Relaxed structures: S

In pure S, one S atom in 54 was replaced by Ag or Pb. All runs used one cell of 54 atoms, in which the atoms and the lattice relaxed.

S (P3221), relaxed in r2SCAN:
{"group": "P3_221", "cell": {"a": 4.66, "c": 4.393}, "sites": [["S", "3b", 0, 0.181, "5/6"]]}

S (P3221), relaxed in r2SCAN+rVV10:
{"group": "P3_221", "cell": {"a": 4.416, "c": 4.4}, "sites": [["S", "3b", 0, 0.1914, "5/6"]]}

S (P3221), relaxed in HSE06 (doubtful: it relaxed to a cell whose proportions differ from the given one's by over 8%):
{"group": "P3_221", "cell": {"a": 5.215, "c": 4.349}, "sites": [["S", "3b", 0, 0.161, "5/6"]]}

Ag substituting for S in S (P3221), 1 in 54, spin-polarized, relaxed in r2SCAN:
54
Lattice="3.7398 7.099 8.8156 -3.7398 7.099 -8.8156 -8.1204 0 8.6709" pbc="T T T"
S -3.695 6.955 -8.223
S -3.891 6.955 -5.025
S -4.862 7.575 -3.391
S -3.483 7.885 -1.851
S -7.108 9.298 -0.837
S -2.805 11.331 -0.728
S -3.699 6.274 -0.591
S -0.749 3.944 0.737
S -0.689 8.569 0.671
S -8.543 9.34 0.668
S -4.298 11.465 0.707
S -5.008 6.899 0.871
S -4.306 3.293 2.028
S -8.482 5.562 2.047
Ag -0.053 1.741 2.192
S -0.053 5.274 2.192
S -0.053 9.818 2.192
S -7.661 10.392 2.211
S -3.485 12.661 2.192
S -3.82 7.754 2.324
S -7.669 4.366 3.532
S -7.067 8.923 3.541
S -3.424 2.241 3.571
S 0.642 3.944 3.647
S -3.552 6.282 3.741
S 0.582 8.569 3.712
S -3.03 11.35 3.708
S -9.162 4.232 4.967
S -8.549 8.869 4.977
S -4.663 11.39 4.982
S -4.86 2.199 5.076
S -0.974 8.573 5.075
S -0.674 4.16 5.229
S -5.005 6.627 5.159
S -4.114 3.466 6.527
S -8.521 5.437 6.502
S -4.114 7.884 6.527
S -0.44 9.973 6.494
S -4.114 12.641 6.527
S 0.294 5.437 6.553
S -7.788 9.973 6.56
S -7.105 0.476 7.63
S -7.553 4.16 7.826
S -3.223 6.627 7.896
S -7.253 8.573 7.98
S 0.321 8.869 8.078
S -3.564 11.39 8.072
S -4.675 6.282 9.313
S -5.197 11.35 9.347
S -1.16 8.923 9.513
S -4.407 7.754 10.73
S -3.219 6.899 12.184
S -4.528 6.274 13.645
S -4.744 7.885 14.906

Ag substituting for S in S (P3221), 1 in 54, spin-polarized, relaxed in PBEsol:
54
Lattice="3.4181 6.8976 8.7904 -3.4181 6.8976 -8.7904 -7.6364 0 8.7371" pbc="T T T"
S -3.538 6.811 -8.141
S -3.432 6.811 -5.053
S -4.585 7.267 -3.473
S -3.382 7.808 -1.854
S -6.645 9.023 -0.739
S -2.584 10.955 -0.671
S -3.382 6.158 -0.607
S -0.746 3.915 0.748
S -0.748 8.307 0.691
S -8.141 9.1 0.718
S -4.785 6.596 0.84
S -4.083 11.138 0.758
S -3.951 3.224 2.048
S -7.986 5.365 2.072
Ag -0.067 1.815 2.193
S -0.067 5.284 2.193
S -0.067 9.561 2.193
S -3.718 7.596 2.302
S -7.237 10.122 2.285
S -3.202 12.263 2.261
S -3.047 2.203 3.615
S 0.613 3.915 3.639
S -7.104 4.24 3.575
S -6.734 8.607 3.612
S -3.304 6.152 3.721
S 0.614 8.307 3.695
S -2.805 10.885 3.739
S -8.604 4.057 5.004
S -4.441 10.942 5.017
S -4.543 2.125 5.072
S -0.916 8.299 5.1
S -8.223 8.607 5.051
S -0.72 4.098 5.222
S -4.752 6.396 5.173
S -8.039 5.322 6.526
S -0.362 9.707 6.509
S -3.885 3.408 6.562
S 0.269 5.322 6.597
S -3.885 7.661 6.562
S -7.408 9.707 6.615
S -3.885 12.192 6.562
S -6.603 0.369 7.806
S -7.05 4.098 7.901
S -3.018 6.396 7.951
S -6.853 8.299 8.023
S 0.453 8.607 8.073
S -3.329 10.942 8.106
S -4.466 6.152 9.402
S -4.965 10.885 9.384
S -1.036 8.607 9.512
S -4.052 7.596 10.821
S -2.984 6.596 12.284
S -4.388 6.158 13.73
S -4.387 7.808 14.977

Ag substituting for S in S (P3221), 1 in 54, spin-polarized, relaxed in r2SCAN+rVV10:
54
Lattice="3.4985 6.7632 8.8097 -3.4985 6.7632 -8.8097 -7.6815 0 8.7013" pbc="T T T"
S -3.648 6.557 -8.235
S -3.463 6.557 -4.998
S -4.601 7.084 -3.436
S -3.383 7.569 -1.81
S -6.698 8.812 -0.788
S -2.573 10.77 -0.687
S -3.515 5.945 -0.539
S -0.768 3.833 0.747
S -0.742 8.178 0.691
S -8.168 8.911 0.696
S -4.062 10.959 0.749
S -4.865 6.522 0.907
S -4.049 3.162 2.031
S -8.118 5.329 2.033
Ag -0.057 1.666 2.193
S -0.057 5.177 2.193
S -0.057 9.427 2.193
S -7.245 9.926 2.248
S -3.176 12.092 2.246
S -3.702 7.433 2.351
S -7.232 4.196 3.529
S -3.126 2.148 3.582
S 0.654 3.833 3.64
S -6.782 8.42 3.596
S 0.628 8.178 3.695
S -2.783 10.731 3.734
S -3.392 5.961 3.762
S -8.722 4.007 4.965
S -4.433 10.776 4.989
S -4.596 2.048 5.066
S -0.914 8.122 5.074
S -8.24 8.514 5.055
S -0.644 4.016 5.242
S -4.823 6.289 5.205
S -3.898 3.316 6.544
S -8.159 5.253 6.494
S -3.898 7.557 6.544
S -0.447 9.569 6.476
S -3.898 12.02 6.544
S 0.363 5.253 6.594
S -7.349 9.569 6.612
S -6.693 0.32 7.714
S -7.152 4.016 7.846
S -2.972 6.289 7.883
S -6.882 8.122 8.014
S 0.444 8.514 8.033
S -3.363 10.776 8.099
S -4.404 5.961 9.326
S -5.013 10.731 9.354
S -1.014 8.42 9.493
S -4.093 7.433 10.737
S -2.93 6.522 12.181
S -4.28 5.945 13.627
S -4.412 7.569 14.898

Pb substituting for S in S (P3221), 1 in 54, relaxed in r2SCAN (doubtful):
54
Lattice="4.0255 6.9771 8.8402 -4.0255 6.9771 -8.8402 -8.273 0 8.492" pbc="T T T"
Pb -4.044 7.618 -6.659
S -2.997 5.869 -4.956
S -4.718 6.378 -3.95
S -4.206 7.748 -2.463
S -3.556 6.582 -0.889
S -7.524 9.001 -0.928
S -3.773 10.8 -0.723
S -5.058 6.594 0.541
S -9.064 9 0.463
S -1.065 12.846 0.478
S -0.652 4.193 0.676
S -5.127 11.33 0.715
S -0.832 8.729 0.77
S -8.31 5.395 1.884
S -3.934 3.224 2.019
S -4.386 7.924 1.977
S -8.402 10.201 1.995
S -4.025 12.372 2.13
S -0.018 5.469 2.181
S -0.018 10.011 2.181
S -7.208 4.353 3.298
S -7.675 8.886 3.417
S -3.55 6.747 3.461
S -3.272 2.023 3.551
S 0.795 8.729 3.592
S -3.57 10.996 3.591
S 0.615 4.193 3.686
S -8.563 3.823 4.737
S -9.191 8.771 4.819
S -4.812 2.024 4.942
S -4.948 6.737 4.99
S -5.016 11.245 5.038
S -0.888 4.377 5.119
S -0.572 8.743 5.125
S -8.38 5.313 6.165
S -8.568 10.027 6.327
S -4.155 3.298 6.427
S -4.155 8 6.427
S -4.155 12.5 6.427
S 0.258 10.027 6.527
S 0.07 5.313 6.689
S -7.422 4.377 7.735
S -7.738 8.743 7.729
S -3.294 11.245 7.816
S -3.362 6.737 7.864
S 0.881 8.771 8.035
S -7.617 13.355 7.964
S -4.74 10.996 9.263
S -4.759 6.747 9.393
S -0.635 8.886 9.437
S -3.924 7.924 10.877
S -3.252 6.594 12.313
S -4.754 6.582 13.743
S -4.104 7.748 15.317

Pb substituting for S in S (P3221), 1 in 54, relaxed in PBEsol:
54
Lattice="3.8559 6.6204 8.8384 -3.8559 6.6204 -8.8384 -7.938 0 8.4964" pbc="T T T"
Pb -3.875 7.337 -6.657
S -2.741 5.592 -4.996
S -4.487 6.054 -3.991
S -4.028 7.424 -2.475
S -3.379 6.248 -0.897
S -7.159 8.554 -0.934
S -3.58 10.188 -0.736
S -4.892 6.236 0.53
S -8.692 8.537 0.474
S -1.152 12.212 0.519
S -0.674 3.978 0.682
S -4.959 10.68 0.703
S -0.854 8.289 0.786
S -7.963 5.135 1.902
S -3.802 3.107 2
S -4.216 7.555 1.988
S -8.03 9.727 2.02
S -3.869 11.756 2.119
S -0.019 5.256 2.181
S -0.019 9.587 2.181
S -6.872 4.06 3.317
S -7.336 8.389 3.442
S -3.14 1.917 3.547
S -3.383 6.351 3.461
S 0.816 8.289 3.577
S -3.388 10.391 3.59
S 0.637 3.978 3.68
S -8.252 3.568 4.757
S -8.869 8.302 4.835
S -4.672 1.934 4.954
S -4.787 6.331 4.989
S -4.846 10.626 5.037
S -0.881 4.111 5.109
S -0.557 8.27 5.108
S -8.029 5.07 6.178
S -8.226 9.564 6.338
S -3.988 3.212 6.429
S -3.988 7.597 6.429
S -3.988 11.887 6.429
S 0.25 9.564 6.521
S 0.054 5.07 6.681
S -7.094 4.111 7.75
S -7.419 8.27 7.75
S -3.13 10.626 7.822
S -3.189 6.331 7.869
S 0.893 8.302 8.024
S -7.344 12.674 8.011
S -4.588 10.391 9.268
S -4.593 6.351 9.398
S -0.639 8.389 9.416
S -3.76 7.555 10.871
S -3.083 6.236 12.328
S -4.596 6.248 13.755
S -3.948 7.424 15.333

Pb substituting for S in S (P3221), 1 in 54, relaxed in r2SCAN+rVV10:
54
Lattice="3.8195 6.6231 8.836 -3.8195 6.6231 -8.836 -7.8448 0 8.4858" pbc="T T T"
Pb -3.837 7.271 -6.656
S -2.805 5.518 -4.942
S -4.568 5.956 -3.962
S -4.132 7.366 -2.49
S -3.38 6.248 -0.916
S -7.151 8.511 -0.899
S -3.636 10.178 -0.69
S -4.854 6.202 0.546
S -8.717 8.583 0.474
S -1.048 12.141 0.465
S -0.638 3.999 0.657
S -0.853 8.223 0.775
S -4.935 10.812 0.76
S -7.956 5.137 1.832
S -3.669 3.139 1.999
S -4.211 7.566 1.967
S -8.029 9.762 2.01
S -0.017 5.268 2.18
S -0.017 9.503 2.18
S -3.742 11.76 2.178
S -6.764 4.189 3.249
S -7.322 8.419 3.421
S -2.981 1.96 3.535
S -3.334 6.415 3.452
S 0.819 8.223 3.584
S -3.391 10.344 3.633
S 0.603 3.999 3.702
S -8.063 3.555 4.7
S -8.84 8.313 4.826
S -4.548 1.888 4.909
S -4.738 6.383 4.986
S -0.532 8.251 5.133
S -4.841 10.671 5.065
S -0.891 4.239 5.15
S -8.007 5.086 6.116
S -8.204 9.555 6.338
S -3.94 3.153 6.423
S -3.94 7.645 6.423
S -3.94 11.93 6.423
S 0.325 9.555 6.507
S 0.128 5.086 6.729
S -6.988 4.239 7.695
S -7.347 8.251 7.713
S -3.038 10.671 7.781
S -3.142 6.383 7.859
S 0.961 8.313 8.019
S -7.131 12.579 7.971
S -4.488 10.344 9.212
S -4.545 6.415 9.393
S -0.557 8.419 9.425
S -3.668 7.566 10.879
S -3.025 6.202 12.299
S -4.499 6.248 13.761
S -3.747 7.366 15.336

Pb substituting for S in S (P3221), 1 in 54, relaxed in HSE06 (doubtful: it relaxed to a cell whose proportions differ from the given one's by over 8%):
54
Lattice="4.4921 7.8872 8.7684 -4.4921 7.8872 -8.7684 -9.3653 0 8.4838" pbc="T T T"
Pb -4.524 8.47 -6.6
S -3.574 6.721 -4.89
S -5.124 7.479 -3.791
S -4.314 8.702 -2.326
S -8.5 10.145 -0.904
S -3.923 7.416 -0.779
S -4.057 12.508 -0.767
S -9.978 10.134 0.521
S -0.982 14.608 0.459
S -5.455 7.639 0.578
S -0.683 4.68 0.686
S -0.733 10.007 0.714
S -5.524 12.686 0.65
S -9.212 6.045 1.989
S -9.286 11.377 1.997
S -4.635 3.489 2.055
S -4.672 8.838 2.051
S -4.709 13.932 2.063
S -0.032 5.944 2.168
S -0.032 11.277 2.168
S -8.397 4.799 3.402
S -8.539 10.105 3.424
S -3.943 2.247 3.531
S -4.019 7.538 3.506
S -4.029 12.677 3.534
S 0.669 10.007 3.623
S 0.619 4.68 3.651
S -9.864 4.62 4.819
S -10.021 10.011 4.842
S -5.421 2.258 4.956
S -5.464 7.586 4.964
S -5.482 12.746 4.983
S -0.885 4.745 5.051
S -0.795 10.044 5.058
S -9.308 5.942 6.289
S -9.389 11.29 6.317
S -4.714 3.52 6.41
S -4.714 8.84 6.41
S -4.714 14.002 6.41
S -0.121 5.942 6.532
S -0.039 11.29 6.504
S -8.544 4.745 7.769
S -8.634 10.044 7.762
S -3.947 12.746 7.838
S -8.797 15.367 7.843
S -3.965 7.586 7.857
S 0.592 10.011 7.979
S -5.41 7.538 9.315
S -5.4 12.677 9.287
S -0.89 10.105 9.396
S -4.756 8.838 10.769
S -3.973 7.639 12.242
S -5.506 7.416 13.6
S -5.115 8.701 15.147
